Cu2BrI (Pmc21)

This crystal was modelled from Cu2ClI (Pmc21; itself made from CuCl by substitution) by replacing Cl by Br.

Structure relaxed by PBE in the program GPAW. Also run on that structure: the hybrid HSEsol (VASP). Relaxed separately: the machine-learned potential SevenNet-l3i5.

Computing times, on virtual CPUs of a shared server
Method | k-points | One run
PBE (GPAW) | 6×4×4 | 3.9 min on 2 CPUs
MS2 (VASP) | 6×4×4 | not given
HSEsol (VASP) | 4×2×2 | not given
SevenNet-l3i5 | n/a | under 1 s on 1 CPU
One run is the wall time to compute the 8-atom cell from scratch, at fixed geometry with those k-points, plus any analysis of its bands, orbitals and charges, which differs between methods.

Spin-orbit coupling is left out of the properties listed below, though the crystal holds I. The formation energy's elemental references include the Br2 molecule and the I2 molecule.

The crystal is orthorhombic (Pmc21). Its primitive cell in JSON:
{"lattice_angstrom": [[4.204, 0.0, 0.0], [0.0, 7.2158, 0.0], [0.0, 0.0, 6.8803]], "species": ["Br", "Br", "Cu", "Cu", "Cu", "Cu", "I", "I"], "fractional": [[0.5, 0.8346, 0.4996], [0.5, 0.1654, 0.9996], [0.5, 0.842, 0.1357], [0.5, 0.158, 0.6357], [0.0, 0.3256, 0.1169], [0.0, 0.6744, 0.6169], [0.0, 0.3287, 0.4978], [0.0, 0.6713, 0.9978]]}

At 0 K, PBE finds no imaginary vibration at the zone centre.

Property | PBE | HSEsol | SevenNet-l3i5
Band gap (eV) | 0.76 | 2.22 | n/a
Formation energy (eV/atom) | −0.277 | n/a | −0.268
Volume per atom (Å³) | 26.09 | n/a | 25.74
Bulk modulus (GPa) | 40 | n/a | 39
Shear modulus (GPa) | 13 | n/a | 11
Highest TO phonon at Γ (cm⁻¹) | 151 | n/a | 152

In PBE the gap is direct; the valence edge is mainly Cu d; the conduction edge is mainly Cu s and I s. The tight-binding model GFN1-xTB disagrees on the highest TO phonon at Γ, giving 191 cm⁻¹.